Relaxed structures: HfAgZn

Films of HfAgZn were cut with (001) or (100) faces. Each has the bulk's composition, and bare surfaces. Indices refer to the conventional cell of the ordered crystal (P4/nmm). The in-plane lattice was held at the bulk's, and all atoms relaxed.

The (001) surface of HfAgZn (P4/nmm), 10.7 Å film, relaxed in r2SCAN (VASP):
6
Lattice="3.1434 0 0 0 3.1434 0 0 0 21.5923" pbc="T T F"
Hf 1.572 0 6.55
Zn 0 1.572 8.301
Ag 1.572 0 9.861
Ag 0 1.572 11.731
Zn 1.572 0 13.292
Hf 0 1.572 15.042

The (001) surface of HfAgZn (P4/nmm), 10.7 Å film, relaxed in PBEsol (VASP):
6
Lattice="3.11 0 0 0 3.11 0 0 0 21.5923" pbc="T T F"
Hf 1.555 0 6.573
Zn 0 1.555 8.335
Ag 1.555 0 9.871
Ag 0 1.555 11.721
Zn 1.555 0 13.257
Hf 0 1.555 15.019

The (100) surface of HfAgZn (P4/nmm), 7.8 Å film, relaxed in r2SCAN (VASP):
15
Lattice="3.1434 0 0 0 10.7642 0 0 0 19.2194" pbc="T T F"
Zn 1.572 8.231 6.253
Ag 1.572 4.23 6.529
Hf 1.572 0.865 6.654
Ag 0 6.414 7.585
Zn 0 2.932 8.142
Hf 0 9.588 8.078
Hf 1.572 1.039 9.61
Ag 1.572 4.793 9.61
Zn 1.572 7.562 9.61
Zn 0 2.932 11.078
Hf 0 9.588 11.142
Ag 0 6.414 11.635
Hf 1.572 0.865 12.565
Ag 1.572 4.23 12.69
Zn 1.572 8.231 12.966

The (100) surface of HfAgZn (P4/nmm), 7.8 Å film, relaxed in PBEsol (VASP):
15
Lattice="3.11 0 0 0 10.7187 0 0 0 19.2194" pbc="T T F"
Zn 1.555 8.168 6.28
Ag 1.555 4.209 6.562
Hf 1.555 0.887 6.703
Ag 0 6.368 7.617
Hf 0 9.541 8.089
Zn 0 2.945 8.189
Hf 1.555 1.033 9.61
Ag 1.555 4.79 9.61
Zn 1.555 7.529 9.61
Zn 0 2.945 11.031
Hf 0 9.541 11.131
Ag 0 6.368 11.603
Hf 1.555 0.887 12.516
Ag 1.555 4.209 12.657
Zn 1.555 8.168 12.939
